Relaxed structures: TlAsP2Se6

In TlAsP2Se6, a fraction x of the Tl atoms was replaced by In. Every composition used one cell of 20 atoms with 2 of these sites, and the atoms and the lattice relaxed.

TlAsP2Se6 (P21), relaxed in HSE06 (VASP):
{"group": "P2_1", "cell": {"a": 6.852, "b": 8.269, "c": 10.346, "beta": 93.29}, "sites": [["As", "2a", 0.3578, 0.6817, 0.4814], ["P", "2a", 0.1912, 0.3116, 0.3291], ["P", "2a", 0.2974, 0.5094, 0.2023], ["Se", "2a", 0.0798, 0.7206, 0.7529], ["Se", "2a", 0.0894, 0.7002, 0.2248], ["Se", "2a", 0.17, 0.436, 0.5216], ["Se", "2a", 0.3415, 0.4126, 0.0167], ["Se", "2a", 0.4032, 0.1072, 0.3391], ["Se", "2a", 0.4319, 0.0703, 0.6778], ["Tl", "2a", 0.1602, 0.0085, 0.0132]]}

TlAsP2Se6 (P21), relaxed in r2SCAN (VASP):
{"group": "P2_1", "cell": {"a": 6.848, "b": 8.129, "c": 10.13, "beta": 91.82}, "sites": [["As", "2a", 0.3543, 0.6845, 0.484], ["P", "2a", 0.1919, 0.3075, 0.3253], ["P", "2a", 0.2983, 0.5123, 0.1951], ["Se", "2a", 0.0766, 0.7132, 0.7586], ["Se", "2a", 0.0889, 0.7063, 0.2231], ["Se", "2a", 0.1606, 0.4338, 0.5228], ["Se", "2a", 0.3424, 0.4155, 0.0038], ["Se", "2a", 0.4089, 0.1022, 0.334], ["Se", "2a", 0.4308, 0.076, 0.6852], ["Tl", "2a", 0.1719, 0.0067, 0.0068]]}

TlInAs2P4Se12 (P1), relaxed in PBEsol (VASP):
20
Lattice="6.6606 0.0097 0.1393 0.0111 7.9169 -0.0082 -0.1301 -0.0113 9.6188" pbc="T T T"
In 1.189 0.092 0.03
Se 4.396 7.237 0.263
P 2.02 4.021 1.845
Se 0.615 5.669 2.155
Se 6.07 1.607 2.375
Se 3.829 4.518 3.08
P 1.221 2.391 3.165
Se 2.727 0.75 3.259
Se 5.587 7.399 4.585
As 2.197 5.515 4.687
As 4.322 1.569 5.063
Se 0.858 3.483 5.141
Se 3.761 4.721 6.553
P 5.279 6.355 6.583
Se 2.707 0.671 6.756
Se 0.493 5.626 7.3
Se 6.027 1.654 7.554
P 4.541 0.093 7.921
Se 2.185 3.183 9.512
Tl 5.381 4.018 9.68

TlInAs2P4Se12 (P1), relaxed in r2SCAN (VASP):
20
Lattice="6.8412 0.0067 0.0262 0.0078 8.1336 -0.0106 -0.3056 -0.0137 10.0318" pbc="T T T"
Se 2.365 3.338 0.004
Se 4.523 7.454 0.022
In 1.119 0.084 0.056
P 2.007 4.153 1.93
Se 0.585 5.753 2.202
Se 6.264 1.724 2.401
Se 3.818 4.656 3.159
P 1.22 2.498 3.25
Se 2.694 0.821 3.362
As 2.276 5.562 4.846
Se 5.587 7.594 4.79
As 4.245 1.502 5.202
Se 0.922 3.535 5.243
Se 3.832 4.9 6.708
P 5.318 6.566 6.788
Se 2.728 0.638 6.936
Se 0.297 5.806 7.607
Se 6.018 1.656 7.844
P 4.555 0.094 8.126
Tl 5.359 4.127 9.977

InAsP2Se6 (P21), relaxed in PBEsol (VASP):
{"group": "P2_1", "cell": {"a": 6.653, "b": 7.875, "c": 9.549, "beta": 90.68}, "sites": [["As", "2a", 0.3403, 0.8008, 0.5189], ["In", "2a", 0.1777, 0.4897, 0.9993], ["P", "2a", 0.1936, 0.1976, 0.6751], ["P", "2a", 0.3061, 0.9901, 0.8164], ["Se", "2a", 0.0829, 0.7959, 0.2339], ["Se", "2a", 0.0887, 0.786, 0.7791], ["Se", "2a", 0.1438, 0.0611, 0.4669], ["Se", "2a", 0.347, 0.0959, 0.0213], ["Se", "2a", 0.4171, 0.4202, 0.304], ["Se", "2a", 0.4219, 0.4046, 0.6706]]}

InAsP2Se6 (P21), relaxed in r2SCAN (VASP):
{"group": "P2_1", "cell": {"a": 6.839, "b": 8.129, "c": 9.928, "beta": 91.16}, "sites": [["As", "2a", 0.3562, 0.685, 0.4817], ["In", "2a", 0.1679, 0.0122, 0.0045], ["P", "2a", 0.1944, 0.3078, 0.3228], ["P", "2a", 0.3019, 0.5107, 0.1881], ["Se", "2a", 0.073, 0.7131, 0.7636], ["Se", "2a", 0.0923, 0.706, 0.216], ["Se", "2a", 0.1599, 0.4356, 0.5235], ["Se", "2a", 0.3444, 0.4099, 0.994], ["Se", "2a", 0.4109, 0.102, 0.3321], ["Se", "2a", 0.4267, 0.0757, 0.6917]]}
